Relaxed structures: BaRh2Ge2

The amount of As in BaRh2Ge2 was varied, by putting it in place of one Ge atom in cells of 25 and 10 atoms. In each cell the atoms and the lattice relaxed.

BaRh2Ge2 (I4/mmm), relaxed in r2SCAN (our DFT code):
{"group": "I4/mmm", "cell": {"a": 4.187, "c": 12.195}, "sites": [["Ba", "2a", 0, 0, 0], ["Ge", "4e", 0, 0, 0.3514], ["Rh", "4d", 0, 0.5, 0.25]]}

BaRh2Ge2 (I4/mmm), relaxed in BEEF-vdW (VASP):
{"group": "I4/mmm", "cell": {"a": 4.257, "c": 12.052}, "sites": [["Ba", "2a", 0, 0, 0], ["Ge", "4e", 0, 0, 0.3547], ["Rh", "4d", 0, 0.5, 0.25]]}

BaRh2Ge2 (I4/mmm), relaxed in r2SCAN+SOC (our DFT code):
{"group": "I4/mmm", "cell": {"a": 4.188, "c": 12.182}, "sites": [["Ba", "2a", 0, 0, 0], ["Ge", "4e", 0, 0, 0.3515], ["Rh", "4d", 0, 0.5, 0.25]]}

BaRh2Ge2 (I4/mmm), relaxed in HSE12s (our DFT code):
{"group": "I4/mmm", "cell": {"a": 4.18, "c": 12.046}, "sites": [["Ba", "2a", 0, 0, 0], ["Ge", "4e", 0, 0, 0.3502], ["Rh", "4d", 0, 0.5, 0.25]]}

BaRh2Ge2 (I4/mmm), relaxed in HSE06 (our DFT code):
{"group": "I4/mmm", "cell": {"a": 4.187, "c": 12.027}, "sites": [["Ba", "2a", 0, 0, 0], ["Ge", "4e", 0, 0, 0.3513], ["Rh", "4d", 0, 0.5, 0.25]]}

BaRh2Ge2 (I4/mmm), relaxed in rev-vdW-DF2 (CP2K):
{"group": "I4/mmm", "cell": {"a": 4.241, "c": 12.041}, "sites": [["Ba", "2a", 0, 0, 0], ["Ge", "4e", 0, 0, 0.3548], ["Rh", "4d", 0, 0.5, 0.25]]}

As substituting for Ge in BaRh2Ge2 (I4/mmm), 10% As, relaxed in r2SCAN (our DFT code):
{"group": "I4", "cell": {"a": 9.305, "c": 12.419}, "sites": [["As", "2a", 0, 0, 0.5517], ["Ba", "2a", 0, 0, 0.1993], ["Ba", "8c", 0.0993, 0.2982, 0.6992], ["Ge", "2a", 0, 0, 0.852], ["Ge", "8c", 0.0998, 0.3012, 0.0512], ["Ge", "8c", 0.1004, 0.3, 0.3483], ["Rh", "4b", 0, 0.5, 0.4491], ["Rh", "8c", 0.099, 0.8012, 0.4497], ["Rh", "8c", 0.1012, 0.7995, 0.9512]]}

As substituting for Ge in BaRh2Ge2 (I4/mmm), 10% As, relaxed in PBEsol (our DFT code):
{"group": "I4", "cell": {"a": 9.278, "c": 11.918}, "sites": [["As", "2a", 0, 0, 0.5559], ["Ba", "2a", 0, 0, 0.1988], ["Ba", "8c", 0.0991, 0.2974, 0.6994], ["Ge", "2a", 0, 0, 0.8495], ["Ge", "8c", 0.0999, 0.3001, 0.3427], ["Ge", "8c", 0.1, 0.3016, 0.0564], ["Rh", "4b", 0, 0.5, 0.4491], ["Rh", "8c", 0.0992, 0.8013, 0.4493], ["Rh", "8c", 0.1014, 0.7989, 0.9517]]}

As substituting for Ge in BaRh2Ge2 (I4/mmm), 10% As, relaxed in BEEF-vdW (VASP):
{"group": "I4", "cell": {"a": 9.47, "c": 12.241}, "sites": [["As", "2a", 0, 0, 0.5554], ["Ba", "2a", 0, 0, 0.199], ["Ba", "8c", 0.0994, 0.2984, 0.6992], ["Ge", "2a", 0, 0, 0.8497], ["Ge", "8c", 0.1, 0.3014, 0.0545], ["Ge", "8c", 0.1003, 0.2998, 0.3448], ["Rh", "4b", 0, 0.5, 0.449], ["Rh", "8c", 0.0989, 0.8015, 0.4496], ["Rh", "8c", 0.1012, 0.7993, 0.9514]]}

As substituting for Ge in BaRh2Ge2 (I4/mmm), 10% As, relaxed in r2SCAN+SOC (our DFT code):
{"group": "I4", "cell": {"a": 9.308, "c": 12.409}, "sites": [["As", "2a", 0, 0, 0.5518], ["Ba", "2a", 0, 0, 0.1993], ["Ba", "8c", 0.0993, 0.2982, 0.6992], ["Ge", "2a", 0, 0, 0.852], ["Ge", "8c", 0.0998, 0.3012, 0.0513], ["Ge", "8c", 0.1004, 0.3, 0.3482], ["Rh", "4b", 0, 0.5, 0.4491], ["Rh", "8c", 0.099, 0.8012, 0.4497], ["Rh", "8c", 0.1012, 0.7995, 0.9512]]}

As substituting for Ge in BaRh2Ge2 (I4/mmm), 10% As, relaxed in HSE06 (our DFT code):
{"group": "I4", "cell": {"a": 9.3, "c": 12.263}, "sites": [["As", "2a", 0, 0, 0.5516], ["Ba", "2a", 0, 0, 0.199], ["Ba", "8c", 0.0991, 0.2974, 0.6991], ["Ge", "2a", 0, 0, 0.8537], ["Ge", "8c", 0.1, 0.3016, 0.0513], ["Ge", "8c", 0.1002, 0.2999, 0.348], ["Rh", "4b", 0, 0.5, 0.449], ["Rh", "8c", 0.0989, 0.8016, 0.4495], ["Rh", "8c", 0.1013, 0.7992, 0.9516]]}

As substituting for Ge in BaRh2Ge2 (I4/mmm), 10% As, relaxed in rev-vdW-DF2 (CP2K):
{"group": "I4", "cell": {"a": 9.436, "c": 12.21}, "sites": [["As", "2a", 0, 0, 0.5566], ["Ba", "2a", 0, 0, 0.199], ["Ba", "8c", 0.0993, 0.2979, 0.6992], ["Ge", "2a", 0, 0, 0.85], ["Ge", "8c", 0.1, 0.3014, 0.0548], ["Ge", "8c", 0.1, 0.3, 0.3442], ["Rh", "4b", 0, 0.5, 0.449], ["Rh", "8c", 0.099, 0.8016, 0.4496], ["Rh", "8c", 0.1013, 0.799, 0.9514]]}

As substituting for Ge in BaRh2Ge2 (I4/mmm), 25% As, relaxed in r2SCAN (our DFT code):
10
Lattice="-4.1263 4.1263 0 4.1299 4.1299 0 -2.0649 -2.0649 -6.3453" pbc="T T T"
Ge 0 0 -4.461
Ge 0.002 4.128 -4.445
Rh -2.06 0.003 -3.165
Rh -4.124 2.066 -3.165
Rh -0.003 2.06 -3.165
Rh -2.066 4.124 -3.165
As -2.063 2.063 -1.895
Ge 2.065 2.065 -1.877
Ba 0 0 -0.021
Ba 0.002 4.128 -0.021

As substituting for Ge in BaRh2Ge2 (I4/mmm), 25% As, relaxed in PBEsol (our DFT code):
10
Lattice="-4.1078 4.1078 0 4.1122 4.1122 0 -2.0561 -2.0561 -6.1392" pbc="T T T"
Ge 0 0 -4.371
Ge 0.002 4.11 -4.343
Rh -2.049 0.004 -3.062
Rh -0.004 2.049 -3.062
Rh -4.104 2.059 -3.062
Rh -2.059 4.104 -3.062
As -2.054 2.054 -1.786
Ge 2.056 2.056 -1.768
Ba 0 0 -0.02
Ba 0.002 4.11 -0.021

As substituting for Ge in BaRh2Ge2 (I4/mmm), 25% As, relaxed in BEEF-vdW (VASP):
10
Lattice="-4.1963 4.1963 0 4.2007 4.2007 0 -2.1003 -2.1003 -6.2768" pbc="T T T"
Ge 0 0 -4.449
Ge 0.002 4.198 -4.428
Rh -2.095 0.005 -3.131
Rh -4.191 2.102 -3.131
Rh -0.005 2.095 -3.131
Rh -2.102 4.191 -3.131
As -2.098 2.098 -1.836
Ge 2.1 2.1 -1.825
Ba 0 0 -0.022
Ba 0.002 4.198 -0.023

As substituting for Ge in BaRh2Ge2 (I4/mmm), 25% As, relaxed in r2SCAN+SOC (our DFT code):
10
Lattice="-4.1269 4.1269 0 4.1302 4.1302 0 -2.0651 -2.0651 -6.3418" pbc="T T T"
Ge 0 0 -4.459
Ge 0.002 4.129 -4.443
Rh -2.06 0.003 -3.164
Rh -4.124 2.067 -3.164
Rh -0.003 2.06 -3.164
Rh -2.067 4.124 -3.164
As -2.063 2.063 -1.892
Ge 2.065 2.065 -1.876
Ba 0 0 -0.021
Ba 0.002 4.129 -0.021

As substituting for Ge in BaRh2Ge2 (I4/mmm), 25% As, relaxed in HSE12s (our DFT code):
10
Lattice="-4.1097 4.1097 0 4.1136 4.1136 0 -2.0568 -2.0568 -6.2999" pbc="T T T"
Ge 0 0 -4.413
Ge 0.002 4.112 -4.392
Rh -2.051 0.006 -3.141
Rh -4.104 2.059 -3.141
Rh -0.006 2.051 -3.141
Rh -2.059 4.104 -3.141
As -2.055 2.055 -1.897
Ge 2.057 2.057 -1.88
Ba 0 0 -0.026
Ba 0.002 4.112 -0.026

As substituting for Ge in BaRh2Ge2 (I4/mmm), 25% As, relaxed in HSE06 (our DFT code):
10
Lattice="-4.1159 4.1159 0 4.1198 4.1198 0 -2.0599 -2.0599 -6.3047" pbc="T T T"
Ge 0 0 -4.428
Ge 0.002 4.118 -4.407
Rh -2.054 0.005 -3.144
Rh -4.111 2.062 -3.144
Rh -0.005 2.054 -3.144
Rh -2.062 4.111 -3.144
As -2.058 2.058 -1.889
Ge 2.06 2.06 -1.869
Ba 0 0 -0.026
Ba 0.002 4.118 -0.025

As substituting for Ge in BaRh2Ge2 (I4/mmm), 25% As, relaxed in rev-vdW-DF2 (CP2K):
10
Lattice="-4.1752 4.1752 0 4.1791 4.1791 0 -2.0896 -2.0896 -6.2829" pbc="T T T"
Ge 0 0 -4.463
Ge 0.002 4.177 -4.439
Rh -2.083 0.006 -3.134
Rh -4.17 2.092 -3.134
Rh -0.006 2.083 -3.134
Rh -2.092 4.17 -3.134
As -2.088 2.088 -1.823
Ge 2.09 2.09 -1.824
Ba 0 0 -0.022
Ba 0.002 4.177 -0.027
